NiAu2CuSn2 (Immm)

The starting structure is that of CuAuSn (I4/mmm), with 1/2 of the Cu replaced by Ni in one ordered arrangement.

We optimised the atoms and lattice with plane-wave PBEsol in VASP, keeping the symmetry. For comparison we relaxed it with the machine-learned potential PET-OMat-S and r2SCAN (VASP).

Computing times, on virtual CPUs of a shared Intel Xeon server
Method | k-points | One run
PBEsol (VASP) | 10×10×10 | 2.7 min on 4 CPUs
r2SCAN (VASP) | 10×10×10 | 2.8 min on 16 CPUs
TM (VASP) | 10×10×10 | 3.6 min on 16 CPUs
PET-OMat-S | n/a | under 1 s on 1 CPU
One run is the wall time to compute the 6-atom cell from scratch, at fixed geometry with those k-points, plus any analysis of its bands, orbitals and charges, which differs between methods.

The properties listed below are for a state with no moment on Ni. The density of states is a broadened average over interpolated bands, and can be 20% or more from the value at the Fermi level itself.

data_NiAu2CuSn2
_symmetry_space_group_name_H-M 'Immm'
_symmetry_Int_Tables_number 71
_cell_length_a 3.922
_cell_length_b 4.161
_cell_length_c 12.706
_cell_angle_alpha 90
_cell_angle_beta 90
_cell_angle_gamma 90
loop_
_atom_site_label
_atom_site_fract_x
_atom_site_fract_y
_atom_site_fract_z
Ni1 0 0.5 0
Cu1 0.5 0 0
Sn1 0 0 0.3505
Au1 0 0 0.1347

Property | Method and value
Formation energy (eV/atom) | PBEsol gives −0.146, PET-OMat-S gives −0.123, r2SCAN gives −0.077
Volume per atom (Å³) | PBEsol gives 17.28, PET-OMat-S gives 18.23, r2SCAN gives 17.64
Bulk modulus (GPa) | PET-OMat-S gives 96
Density of states at E_F (states/eV per atom) | PBEsol gives 0.43, r2SCAN gives 0.41

It has no band gap in PBEsol.

At 0 K, PET-OMat-S finds no imaginary vibration in a supercell of 24 atoms.